Relaxed structures: MnSnTa2O8

Biaxial strain was applied to MnSnTa2O8 in the (100) plane. Positive strain is tensile. Indices refer to the conventional cell of the ordered crystal (C2/m). The atoms and the rest of the lattice relaxed, so that the only stress is the imposed one.

MnSnTa2O8 (C2/m), +0.8% biaxial strain in the (100) plane, spin-polarized, relaxed in PBEsol (GPAW):
{"group": "C2/m", "cell": {"a": 8.729, "b": 5.983, "c": 6.665, "beta": 92.86}, "sites": [["Mn", "2c", 0, 0, 0.5], ["O", "4i", 0.2306, 0, 0.5377], ["O", "4i", 0.2307, 0, 0.9768], ["O", "8j", 0.024, 0.2354, 0.2293], ["Sn", "2a", 0, 0, 0], ["Ta", "4i", 0.1459, 0.5, 0.2381]]}

MnSnTa2O8 (C2/m), +1.6% biaxial strain in the (100) plane, spin-polarized, relaxed in PBEsol (GPAW):
{"group": "C2/m", "cell": {"a": 8.666, "b": 6.031, "c": 6.718, "beta": 93.01}, "sites": [["Mn", "2c", 0, 0, 0.5], ["O", "4i", 0.2311, 0, 0.5403], ["O", "4i", 0.2322, 0, 0.9765], ["O", "8j", 0.0239, 0.2348, 0.2275], ["Sn", "2a", 0, 0, 0], ["Ta", "4i", 0.1442, 0.5, 0.2368]]}

MnSnTa2O8 (C2/m), +2.4% biaxial strain in the (100) plane, spin-polarized, relaxed in PBEsol (GPAW):
{"group": "C2/m", "cell": {"a": 8.605, "b": 6.078, "c": 6.771, "beta": 93.18}, "sites": [["Mn", "2c", 0, 0, 0.5], ["O", "4i", 0.2316, 0, 0.5428], ["O", "4i", 0.2337, 0, 0.9763], ["O", "8j", 0.0239, 0.2344, 0.2257], ["Sn", "2a", 0, 0, 0], ["Ta", "4i", 0.1425, 0.5, 0.2355]]}

MnSnTa2O8 (C2/m), +2.4% biaxial strain in the (100) plane, other dimensions held, spin-polarized, relaxed in PBEsol (GPAW):
{"group": "C2/m", "cell": {"a": 8.795, "b": 6.078, "c": 6.771, "beta": 92.77}, "sites": [["Mn", "2c", 0, 0, 0.5], ["O", "4i", 0.2275, 0, 0.5466], ["O", "4i", 0.2291, 0, 0.9747], ["O", "8j", 0.0283, 0.2357, 0.2249], ["Sn", "2a", 0, 0, 0], ["Ta", "4i", 0.1468, 0.5, 0.235]]}
